Relaxed structures: SiGe

Biaxial strain was applied to SiGe in the (10-10) plane. Positive strain is tensile. Indices refer to the conventional cell of the ordered crystal (P3m1). On the cubic axes of the simpler crystal in which Si and Ge aren't told apart, (10-10) is of the type {211}. The atoms and the rest of the lattice relaxed, so that the only stress is the imposed one.

SiGe (P3m1), -1% biaxial strain in the (10-10) plane, relaxed in PBEsol (GPAW):
{"group": "Cm", "cell": {"a": 6.847, "b": 3.892, "c": 9.521, "beta": 90.21}, "sites": [["Ge", "2a", 0.1661, 0.5, 0.1718], ["Ge", "2a", 0.3326, 0, 0.8274], ["Ge", "2a", 0.334, 0, 0.0834], ["Si", "2a", 0.0004, 0, 0.7451], ["Si", "2a", 0.1673, 0.5, 0.4229], ["Si", "2a", 0.4996, 0.5, 0.4995]]}

SiGe (P3m1), +1% biaxial strain in the (10-10) plane, relaxed in PBEsol (GPAW):
{"group": "Cm", "cell": {"a": 6.775, "b": 3.971, "c": 9.713, "beta": 90.2}, "sites": [["Ge", "2a", 0.166, 0.5, 0.828], ["Ge", "2a", 0.1673, 0.5, 0.0828], ["Ge", "2a", 0.3328, 0, 0.1724], ["Si", "2a", 0.0004, 0, 0.7443], ["Si", "2a", 0.3339, 0, 0.4221], ["Si", "2a", 0.4996, 0.5, 0.5003]]}

SiGe (P3m1), +2% biaxial strain in the (10-10) plane, relaxed in PBEsol (GPAW):
{"group": "Cm", "cell": {"a": 6.742, "b": 4.01, "c": 9.81, "beta": 90.4}, "sites": [["Ge", "2a", 0.1677, 0.5, 0.8273], ["Ge", "2a", 0.3321, 0, 0.9174], ["Ge", "2a", 0.3346, 0, 0.1718], ["Si", "2a", 0.0008, 0, 0.4994], ["Si", "2a", 0.1656, 0.5, 0.5782], ["Si", "2a", 0.4991, 0.5, 0.256]]}

SiGe (P3m1), +2% biaxial strain in the (10-10) plane, other dimensions held, relaxed in PBEsol (GPAW):
{"group": "Cm", "cell": {"a": 6.81, "b": 4.01, "c": 9.81, "beta": 90.0}, "sites": [["Ge", "2a", 0.1675, 0.5, 0.8275], ["Ge", "2a", 0.3324, 0, 0.9171], ["Ge", "2a", 0.3344, 0, 0.172], ["Si", "2a", 0.0006, 0, 0.4995], ["Si", "2a", 0.1658, 0.5, 0.578], ["Si", "2a", 0.4994, 0.5, 0.2558]]}
